Relaxed structures: Sr2SnO4

In Sr2SnO4, one Sn atom in 4 was replaced by V, Ga or Bi. All runs used one cell of 28 atoms, in which the atoms and the lattice relaxed.

V substituting for Sn in Sr2SnO4 (P42/ncm), 1 in 4, spin-polarized, relaxed in r2SCAN:
{"group": "C2/m", "cell": {"a": 8.083, "b": 8.065, "c": 12.46, "beta": 90.04}, "sites": [["O", "4g", 0, 0.2514, 0], ["O", "4h", 0, 0.255, 0.5], ["O", "4i", 0.0221, 0.5, 0.3491], ["O", "4i", 0.0271, 0, 0.663], ["O", "4i", 0.2452, 0.5, 0.5151], ["O", "4i", 0.2497, 0.5, 0.0226], ["O", "8j", 0.2496, 0.2816, 0.8352], ["Sn", "2c", 0, 0, 0.5], ["Sn", "4e", 0.25, 0.25, 0], ["Sr", "4i", 0.0095, 0.5, 0.8499], ["Sr", "4i", 0.0102, 0, 0.1479], ["Sr", "8j", 0.2497, 0.2575, 0.359], ["V", "2d", 0, 0.5, 0.5]]}

V substituting for Sn in Sr2SnO4 (P42/ncm), 1 in 4, spin-polarized, relaxed in r2SCAN+rVV10:
{"group": "C2/m", "cell": {"a": 8.047, "b": 8.027, "c": 12.441, "beta": 90.04}, "sites": [["O", "4g", 0, 0.2526, 0], ["O", "4h", 0, 0.2552, 0.5], ["O", "4i", 0.02, 0.5, 0.3485], ["O", "4i", 0.0244, 0, 0.6632], ["O", "4i", 0.245, 0.5, 0.5136], ["O", "4i", 0.2491, 0, 0.9786], ["O", "8j", 0.2497, 0.2796, 0.8349], ["Sn", "2c", 0, 0, 0.5], ["Sn", "4e", 0.25, 0.25, 0], ["Sr", "4i", 0.0082, 0.5, 0.8498], ["Sr", "4i", 0.0096, 0, 0.1478], ["Sr", "8j", 0.2497, 0.2565, 0.3589], ["V", "2d", 0, 0.5, 0.5]]}

V substituting for Sn in Sr2SnO4 (P42/ncm), 1 in 4, spin-polarized, relaxed in HSE06:
{"group": "C2/m", "cell": {"a": 8.089, "b": 8.067, "c": 12.394, "beta": 90.03}, "sites": [["O", "4g", 0, 0.2523, 0], ["O", "4h", 0, 0.2551, 0.5], ["O", "4i", 0.0249, 0.5, 0.35], ["O", "4i", 0.0307, 0, 0.6628], ["O", "4i", 0.2451, 0.5, 0.5172], ["O", "4i", 0.2496, 0, 0.975], ["O", "8j", 0.2496, 0.2851, 0.8354], ["Sn", "2c", 0, 0, 0.5], ["Sn", "4e", 0.25, 0.25, 0], ["Sr", "4i", 0.0111, 0.5, 0.8498], ["Sr", "4i", 0.0119, 0, 0.1481], ["Sr", "8j", 0.2498, 0.259, 0.359], ["V", "2d", 0, 0.5, 0.5]]}

Ga substituting for Sn in Sr2SnO4 (P42/ncm), 1 in 4, spin-polarized, relaxed in r2SCAN:
{"group": "C2/m", "cell": {"a": 8.076, "b": 8.084, "c": 12.512, "beta": 90.04}, "sites": [["Ga", "2d", 0, 0.5, 0.5], ["O", "4g", 0, 0.2508, 0], ["O", "4h", 0, 0.2531, 0.5], ["O", "4i", 0.0235, 0.5, 0.3425], ["O", "4i", 0.0258, 0, 0.663], ["O", "4i", 0.2446, 0.5, 0.5147], ["O", "4i", 0.2498, 0, 0.9787], ["O", "8j", 0.25, 0.2801, 0.8358], ["Sn", "2c", 0, 0, 0.5], ["Sn", "4e", 0.25, 0.25, 0], ["Sr", "4i", 0.0089, 0.5, 0.8512], ["Sr", "4i", 0.0099, 0, 0.1474], ["Sr", "8j", 0.2491, 0.2576, 0.3583]]}

Ga substituting for Sn in Sr2SnO4 (P42/ncm), 1 in 4, spin-polarized, relaxed in PBEsol:
{"group": "C2/m", "cell": {"a": 8.129, "b": 8.092, "c": 12.34, "beta": 90.09}, "sites": [["Ga", "2a", 0, 0, 0], ["O", "4g", 0, 0.2457, 0], ["O", "4h", 0, 0.2489, 0.5], ["O", "4i", 0.0327, 0, 0.1578], ["O", "4i", 0.0369, 0.5, 0.8358], ["O", "4i", 0.2468, 0, 0.9783], ["O", "4i", 0.2493, 0.5, 0.5289], ["O", "8j", 0.2494, 0.2897, 0.3347], ["Sn", "2b", 0, 0.5, 0], ["Sn", "4f", 0.25, 0.25, 0.5], ["Sr", "4i", 0.0128, 0, 0.6494], ["Sr", "4i", 0.0134, 0.5, 0.353], ["Sr", "8j", 0.2486, 0.2381, 0.1416]]}

Ga substituting for Sn in Sr2SnO4 (P42/ncm), 1 in 4, spin-polarized, relaxed in r2SCAN+rVV10:
{"group": "C2/m", "cell": {"a": 8.034, "b": 8.048, "c": 12.501, "beta": 90.08}, "sites": [["Ga", "2b", 0, 0.5, 0], ["O", "4g", 0, 0.2532, 0], ["O", "4h", 0, 0.2509, 0.5], ["O", "4i", 0.0214, 0.5, 0.842], ["O", "4i", 0.0235, 0, 0.1633], ["O", "4i", 0.244, 0.5, 0.0133], ["O", "4i", 0.2498, 0, 0.4801], ["O", "8j", 0.2498, 0.2779, 0.3355], ["Sn", "2a", 0, 0, 0], ["Sn", "4f", 0.25, 0.25, 0.5], ["Sr", "4i", 0.0078, 0.5, 0.3514], ["Sr", "4i", 0.009, 0, 0.6476], ["Sr", "8j", 0.2493, 0.2565, 0.8583]]}

Bi substituting for Sn in Sr2SnO4 (P42/ncm), 1 in 4, spin-polarized, relaxed in r2SCAN:
{"group": "C2/m", "cell": {"a": 8.296, "b": 8.336, "c": 12.48, "beta": 90.05}, "sites": [["Bi", "2a", 0, 0, 0], ["O", "4g", 0, 0.2576, 0], ["O", "4h", 0, 0.25, 0.5], ["O", "4i", 0.0501, 0.5, 0.8356], ["O", "4i", 0.0531, 0, 0.1734], ["O", "4i", 0.2422, 0.5, 0.0366], ["O", "4i", 0.2498, 0.5, 0.5276], ["O", "8j", 0.25, 0.2066, 0.661], ["Sn", "2b", 0, 0.5, 0], ["Sn", "4f", 0.25, 0.25, 0.5], ["Sr", "4i", 0.0142, 0.5, 0.3545], ["Sr", "4i", 0.0159, 0, 0.6415], ["Sr", "8j", 0.2487, 0.2667, 0.8492]]}

Bi substituting for Sn in Sr2SnO4 (P42/ncm), 1 in 4, spin-polarized, relaxed in r2SCAN+rVV10:
{"group": "C2/m", "cell": {"a": 8.26, "b": 8.302, "c": 12.457, "beta": 90.07}, "sites": [["Bi", "2a", 0, 0, 0], ["O", "4g", 0, 0.2575, 0], ["O", "4h", 0, 0.2501, 0.5], ["O", "4i", 0.0495, 0.5, 0.8353], ["O", "4i", 0.0524, 0, 0.1735], ["O", "4i", 0.2423, 0.5, 0.0365], ["O", "4i", 0.2498, 0.5, 0.5271], ["O", "8j", 0.25, 0.2926, 0.3386], ["Sn", "2b", 0, 0.5, 0], ["Sn", "4f", 0.25, 0.25, 0.5], ["Sr", "4i", 0.0134, 0.5, 0.3544], ["Sr", "4i", 0.0153, 0, 0.6415], ["Sr", "8j", 0.2488, 0.266, 0.8492]]}

Bi substituting for Sn in Sr2SnO4 (P42/ncm), 1 in 4, spin-polarized, relaxed in HSE06:
{"group": "C2/m", "cell": {"a": 8.303, "b": 8.335, "c": 12.421, "beta": 90.01}, "sites": [["Bi", "2a", 0, 0, 0], ["O", "4g", 0, 0.2571, 0], ["O", "4h", 0, 0.2499, 0.5], ["O", "4i", 0.0516, 0.5, 0.8356], ["O", "4i", 0.0546, 0, 0.1728], ["O", "4i", 0.2427, 0.5, 0.0366], ["O", "4i", 0.2498, 0.5, 0.5291], ["O", "8j", 0.2499, 0.2042, 0.6608], ["Sn", "2b", 0, 0.5, 0], ["Sn", "4f", 0.25, 0.25, 0.5], ["Sr", "4i", 0.016, 0.5, 0.3545], ["Sr", "4i", 0.0173, 0, 0.6416], ["Sr", "8j", 0.2485, 0.2683, 0.849]]}
